Relaxed structures: TiNiSi

Films of TiNiSi with (100) faces were cut to different thicknesses. Each has the bulk's composition, and bare surfaces. Indices refer to the conventional cell of the ordered crystal (P4/nmm). The in-plane lattice was held at the bulk's, and all atoms relaxed.

The (100) surface of TiNiSi (P4/nmm), 3.6 Å film, relaxed in PBE (VASP):
6
Lattice="3.6083 0 0 0 6.2074 0 0 0 14.8041" pbc="T T F"
Si 0 1.415 6.36
Ni 1.804 0.011 6.571
Ti 0 4.042 6.815
Ti 1.804 2.166 7.989
Ni 0 6.197 8.234
Si 1.804 4.793 8.444

The (100) surface of TiNiSi (P4/nmm), 5.4 Å film, relaxed in PBE (VASP):
9
Lattice="3.6083 0 0 0 6.2074 0 0 0 16.6083" pbc="T T F"
Si 0 1.454 6.407
Ni 1.804 0.023 6.568
Ti 0 4.1 6.663
Ni 0 0.049 8.304
Ti 1.804 2.115 8.304
Si 1.804 4.723 8.304
Ti 0 4.1 9.945
Ni 1.804 0.023 10.04
Si 0 1.454 10.201

The (100) surface of TiNiSi (P4/nmm), 7.2 Å film, relaxed in PBE (VASP):
12
Lattice="3.6083 0 0 0 6.2074 0 0 0 18.4124" pbc="T T F"
Si 0 1.43 6.386
Ti 0 4.094 6.649
Ni 1.804 6.199 6.577
Ni 0 0.006 8.3
Ti 1.804 2.101 8.276
Si 1.804 4.691 8.334
Si 0 1.516 10.079
Ti 0 4.107 10.136
Ni 1.804 6.201 10.113
Ni 0 0.009 11.836
Ti 1.804 2.113 11.764
Si 1.804 4.777 12.027

The (100) surface of TiNiSi (P4/nmm), 9.0 Å film, relaxed in PBE (VASP):
15
Lattice="3.6083 0 0 0 6.2074 0 0 0 20.2165" pbc="T T F"
Si 0 1.464 6.394
Ni 1.804 0.022 6.578
Ti 0 4.108 6.645
Ni 0 0.019 8.301
Ti 1.804 2.106 8.294
Si 1.804 4.708 8.328
Ni 1.804 0.007 10.108
Si 0 1.51 10.108
Ti 0 4.084 10.108
Ni 0 0.019 11.916
Ti 1.804 2.106 11.922
Si 1.804 4.708 11.888
Ni 1.804 0.022 13.638
Ti 0 4.108 13.571
Si 0 1.464 13.822
